Relaxed structures: KLaV2O6

In KLaV2O6, every V atom was replaced by Cr, Nb or Ta. Each began in the structure of KLaV2O6, and the atoms and the lattice relaxed within its symmetry.

KLaTa2O6 (P4/mmm), held on the lattice of KLaV2O6, relaxed in PBE:
{"group": "P4/mmm", "cell": {"a": 3.871, "c": 7.72}, "sites": [["K", "1b", 0, 0, 0.5], ["La", "1a", 0, 0, 0], ["O", "1c", 0.5, 0.5, 0], ["O", "1d", 0.5, 0.5, 0.5], ["O", "4i", 0, 0.5, 0.2362], ["Ta", "2h", 0.5, 0.5, 0.2533]]}
